Relaxed structures: RhGe

Films of RhGe with (100) faces were cut to different thicknesses. Each has the bulk's composition, and bare surfaces. The in-plane lattice was held at the bulk's, and all atoms relaxed.

The (100) surface of RhGe (Pnma), 5.7 Å film, relaxed in PBE (GPAW):
8
Lattice="3.3455 0 0 0 6.4958 0 0 0 18.0645" pbc="T T F"
Ge 2.509 2.852 6.583
Rh 0.836 1.336 7.544
Rh 2.509 5.08 7.623
Ge 0.836 3.723 8.757
Ge 2.509 0.476 9.308
Rh 0.836 1.832 10.441
Rh 2.509 4.584 10.521
Ge 0.836 6.1 11.482

The (100) surface of RhGe (Pnma), 8.6 Å film, relaxed in PBE (GPAW):
12
Lattice="3.3455 0 0 0 6.4958 0 0 0 20.923" pbc="T T F"
Ge 2.509 2.78 6.66
Rh 0.836 1.216 7.607
Rh 2.509 5.081 7.601
Ge 0.836 3.696 8.701
Ge 2.509 0.416 9.344
Rh 0.836 1.941 10.443
Rh 2.509 4.555 10.48
Ge 0.836 6.08 11.579
Ge 2.509 2.799 12.222
Rh 0.836 1.415 13.322
Rh 2.509 5.28 13.316
Ge 0.836 3.716 14.263

The (100) surface of RhGe (Pnma), 11.4 Å film, relaxed in PBE (GPAW):
16
Lattice="3.3455 0 0 0 6.4958 0 0 0 23.7814" pbc="T T F"
Ge 2.509 2.809 6.67
Rh 0.836 1.266 7.637
Rh 2.509 5.116 7.612
Ge 0.836 3.709 8.697
Ge 2.509 0.439 9.36
Rh 0.836 1.961 10.464
Rh 2.509 4.592 10.462
Ge 0.836 6.091 11.565
Ge 2.509 2.843 12.217
Rh 0.836 1.344 13.319
Rh 2.509 5.209 13.318
Ge 0.836 3.687 14.421
Ge 2.509 0.461 15.085
Rh 2.509 4.514 16.145
Rh 0.836 1.868 16.17
Ge 0.836 6.057 17.111
